Relaxed structures: BaSrAgSb

In BaSrAgSb, a fraction x of the Ag atoms was replaced by Cu. Every composition used one cell of 16 atoms with 4 of these sites, and the atoms and the lattice relaxed.

BaSrAgSb (F-43m), relaxed in r2SCAN (VASP):
{"group": "F-43m", "cell": {"a": 8.15}, "sites": [["Ag", "4d", 0.25, 0.25, 0.75], ["Ba", "4a", 0, 0, 0], ["Sb", "4c", 0.25, 0.25, 0.25], ["Sr", "4b", 0, 0, 0.5]]}

BaSrAgSb (F-43m), relaxed in PBEsol (GPAW):
{"group": "F-43m", "cell": {"a": 8.026}, "sites": [["Ag", "4d", 0.25, 0.25, 0.75], ["Ba", "4a", 0, 0, 0], ["Sb", "4c", 0.25, 0.25, 0.25], ["Sr", "4b", 0, 0, 0.5]]}

BaSrAgSb (F-43m), relaxed in vdW-DF2 (VASP):
{"group": "F-43m", "cell": {"a": 8.378}, "sites": [["Ag", "4d", 0.25, 0.25, 0.75], ["Ba", "4a", 0, 0, 0], ["Sb", "4c", 0.25, 0.25, 0.25], ["Sr", "4b", 0, 0, 0.5]]}

Ba4Sr4CuAg3Sb4 (P-43m), relaxed in PBEsol (GPAW):
{"group": "P-43m", "cell": {"a": 8.004}, "sites": [["Ag", "3c", 0, 0.5, 0.5], ["Ba", "4e", 0.2481, 0.2481, 0.2481], ["Cu", "1a", 0, 0, 0], ["Sb", "1b", 0.5, 0.5, 0.5], ["Sb", "3d", 0, 0, 0.5], ["Sr", "4e", 0.25, 0.25, 0.75]]}

Ba2Sr2CuAgSb2 (P-4m2), relaxed in r2SCAN (VASP):
{"group": "P-4m2", "cell": {"a": 5.73, "c": 8.105}, "sites": [["Ag", "1d", 0, 0, 0.5], ["Ba", "2g", 0, 0.5, 0.2469], ["Cu", "1b", 0.5, 0.5, 0], ["Sb", "1a", 0, 0, 0], ["Sb", "1c", 0.5, 0.5, 0.5], ["Sr", "2g", 0, 0.5, 0.7504]]}

Ba2Sr2CuAgSb2 (P-4m2), relaxed in PBEsol (GPAW):
{"group": "P-4m2", "cell": {"a": 5.643, "c": 7.982}, "sites": [["Ag", "1d", 0, 0, 0.5], ["Ba", "2g", 0, 0.5, 0.2466], ["Cu", "1b", 0.5, 0.5, 0], ["Sb", "1a", 0, 0, 0], ["Sb", "1c", 0.5, 0.5, 0.5], ["Sr", "2g", 0, 0.5, 0.7504]]}

Ba2Sr2CuAgSb2 (P-4m2), relaxed in vdW-DF2 (VASP):
{"group": "P-4m2", "cell": {"a": 5.892, "c": 8.333}, "sites": [["Ag", "1d", 0, 0, 0.5], ["Ba", "2g", 0, 0.5, 0.2462], ["Cu", "1b", 0.5, 0.5, 0], ["Sb", "1a", 0, 0, 0], ["Sb", "1c", 0.5, 0.5, 0.5], ["Sr", "2g", 0, 0.5, 0.7495]]}

Ba4Sr4Cu3AgSb4 (P-43m), relaxed in PBEsol (GPAW):
{"group": "P-43m", "cell": {"a": 7.957}, "sites": [["Ag", "1b", 0.5, 0.5, 0.5], ["Ba", "4e", 0.2485, 0.2485, 0.7515], ["Cu", "3d", 0, 0, 0.5], ["Sb", "1a", 0, 0, 0], ["Sb", "3c", 0, 0.5, 0.5], ["Sr", "4e", 0.2497, 0.2497, 0.2497]]}

BaSrCuSb (F-43m), relaxed in r2SCAN (VASP):
{"group": "F-43m", "cell": {"a": 8.058}, "sites": [["Ba", "4a", 0, 0, 0], ["Cu", "4d", 0.25, 0.25, 0.75], ["Sb", "4c", 0.25, 0.25, 0.25], ["Sr", "4b", 0, 0, 0.5]]}

BaSrCuSb (F-43m), relaxed in PBEsol (GPAW):
{"group": "F-43m", "cell": {"a": 7.933}, "sites": [["Ba", "4a", 0, 0, 0], ["Cu", "4d", 0.25, 0.25, 0.75], ["Sb", "4c", 0.25, 0.25, 0.25], ["Sr", "4b", 0, 0, 0.5]]}

BaSrCuSb (F-43m), relaxed in vdW-DF2 (VASP):
{"group": "F-43m", "cell": {"a": 8.282}, "sites": [["Ba", "4a", 0, 0, 0], ["Cu", "4d", 0.25, 0.25, 0.75], ["Sb", "4c", 0.25, 0.25, 0.25], ["Sr", "4b", 0, 0, 0.5]]}
